Crystal record: Al5Co2Pt2Ni (P4mm)

Al5Co2Pt2Ni was built from Fe5Co2Pt2Ni (P4mm; itself made from CoFe by substitution) by replacing Fe by Al.

Method
The geometry is from PBEsol (VASP, 500 eV cutoff) under symmetry constraints. Values from the machine-learned potential PET-OMat-S follow a separate relaxation.

Computing times, on virtual CPUs of a shared Intel Xeon server
Method | k-points | One run
PBEsol (VASP) | 12×12×2 | not given
r2SCAN (VASP) | 12×12×2 | not given
r2SCAN-L (VASP) | 12×12×2 | not given
PET-OMat-S | n/a | under 1 s on 1 CPU
PBEsol+DMFT (w2dynamics) | 12×12×2 | 17 min on 8 CPUs
One run is the wall time to compute the 10-atom cell from scratch, at fixed geometry with those k-points, plus any analysis of its bands, orbitals and charges, which differs between methods. DMFT's k-points and times are for primitive cells, which can have fewer atoms, and one run covers its bands and all the iterations of its loop.

The properties listed below are for a state with no moment on Co or Ni. The density of states is a broadened average over interpolated bands, and can be 20% or more from the value at the Fermi level itself.

Properties
Method | Formation energy (eV/atom) | Volume per atom (Å³) | Bulk modulus (GPa) | Density of states at E_F (states/eV per atom)
PBEsol | −0.755 | 12.57 | n/a | 0.50
PET-OMat-S | −0.741 | 12.93 | 175 | n/a

It has no band gap in PBEsol, and the states at the Fermi level are mainly Co d and Pt d. Dynamical mean-field theory (PBEsol+DMFT in w2dynamics; U = 7.3 eV and J = 0.88 eV on Co d; U = 8.5 eV and J = 0.93 eV on Ni d) describes the paramagnet at 600 K. Such results depend on U and J. The paramagnet is a Fermi liquid. It has a mass enhancement of 1.2 and no large unscreened d moment.

Stability
At 0 K, PET-OMat-S finds it unstable, with imaginary vibration in a supercell of 40 atoms (down to 42i cm⁻¹).

Structure
The crystal is tetragonal, P4mm (No. 99), with a = 2.830 Å, c = 15.694 Å. Its sites are Al 1a (0, 0, 0.9892), 1a (0, 0, 0.1750), 1a (0, 0, 0.4008), 1a (0, 0, 0.6268), 1a (0, 0, 0.8083); Co 1b (1/2, 1/2, 0.7164), 1b (1/2, 1/2, 0.8988); Ni 1b (1/2, 1/2, 0.0821); Pt 1b (1/2, 1/2, 0.2894), 1b (1/2, 1/2, 0.5132).